Relaxed structures: YNb2Ru3

In YNb2Ru3, a fraction x of the Y atoms was replaced by La. Every composition used one cell of 12 atoms with 2 of these sites, and the atoms and the lattice relaxed.

YNb2Ru3 (P4/mmm), relaxed in SOGGA (VASP):
{"group": "P4/mmm", "cell": {"a": 3.132, "c": 10.131}, "sites": [["Nb", "2g", 0, 0, 0.3409], ["Ru", "1d", 0.5, 0.5, 0.5], ["Ru", "2h", 0.5, 0.5, 0.1996], ["Y", "1a", 0, 0, 0]]}

YNb2Ru3 (P4/mmm), relaxed in r2SCAN+SOC (our DFT code):
{"group": "P4/mmm", "cell": {"a": 3.16, "c": 10.366}, "sites": [["Nb", "2g", 0, 0, 0.3408], ["Ru", "1d", 0.5, 0.5, 0.5], ["Ru", "2h", 0.5, 0.5, 0.2061], ["Y", "1a", 0, 0, 0]]}

YNb2Ru3 (P4/mmm), relaxed in HSE06 (our DFT code):
{"group": "P4/mmm", "cell": {"a": 3.152, "c": 10.344}, "sites": [["Nb", "2g", 0, 0, 0.3404], ["Ru", "1d", 0.5, 0.5, 0.5], ["Ru", "2h", 0.5, 0.5, 0.21], ["Y", "1a", 0, 0, 0]]}

LaYNb4Ru6 (I4/mmm), relaxed in PBEsol (our DFT code):
{"group": "I4/mmm", "cell": {"a": 4.436, "c": 20.942}, "sites": [["La", "2a", 0, 0, 0], ["Nb", "4e", 0, 0, 0.1713], ["Nb", "4e", 0, 0, 0.3285], ["Ru", "4d", 0, 0.5, 0.25], ["Ru", "8g", 0, 0.5, 0.1052], ["Y", "2b", 0, 0, 0.5]]}

LaYNb4Ru6 (I4/mmm), relaxed in SOGGA (VASP):
{"group": "I4/mmm", "cell": {"a": 4.419, "c": 20.864}, "sites": [["La", "2a", 0, 0, 0], ["Nb", "4e", 0, 0, 0.1713], ["Nb", "4e", 0, 0, 0.3285], ["Ru", "4d", 0, 0.5, 0.25], ["Ru", "8g", 0, 0.5, 0.1047], ["Y", "2b", 0, 0, 0.5]]}

LaYNb4Ru6 (I4/mmm), relaxed in r2SCAN+SOC (our DFT code):
{"group": "I4/mmm", "cell": {"a": 4.476, "c": 21.146}, "sites": [["La", "2a", 0, 0, 0], ["Nb", "4e", 0, 0, 0.1718], ["Nb", "4e", 0, 0, 0.3285], ["Ru", "4d", 0, 0.5, 0.25], ["Ru", "8g", 0, 0.5, 0.1067], ["Y", "2b", 0, 0, 0.5]]}

LaYNb4Ru6 (I4/mmm), relaxed in HSE06 (our DFT code):
{"group": "I4/mmm", "cell": {"a": 4.464, "c": 21.073}, "sites": [["La", "2a", 0, 0, 0], ["Nb", "4e", 0, 0, 0.1718], ["Nb", "4e", 0, 0, 0.3288], ["Ru", "4d", 0, 0.5, 0.25], ["Ru", "8g", 0, 0.5, 0.1081], ["Y", "2b", 0, 0, 0.5]]}

LaNb2Ru3 (P4/mmm), relaxed in PBEsol (our DFT code):
{"group": "P4/mmm", "cell": {"a": 3.137, "c": 10.656}, "sites": [["La", "1a", 0, 0, 0], ["Nb", "2g", 0, 0, 0.3451], ["Ru", "1d", 0.5, 0.5, 0.5], ["Ru", "2h", 0.5, 0.5, 0.2168]]}

LaNb2Ru3 (P4/mmm), relaxed in SOGGA (VASP):
{"group": "P4/mmm", "cell": {"a": 3.125, "c": 10.613}, "sites": [["La", "1a", 0, 0, 0], ["Nb", "2g", 0, 0, 0.3451], ["Ru", "1d", 0.5, 0.5, 0.5], ["Ru", "2h", 0.5, 0.5, 0.2157]]}

LaNb2Ru3 (P4/mmm), relaxed in HSE06 (our DFT code):
{"group": "P4/mmm", "cell": {"a": 3.157, "c": 10.718}, "sites": [["La", "1a", 0, 0, 0], ["Nb", "2g", 0, 0, 0.3454], ["Ru", "1d", 0.5, 0.5, 0.5], ["Ru", "2h", 0.5, 0.5, 0.2215]]}
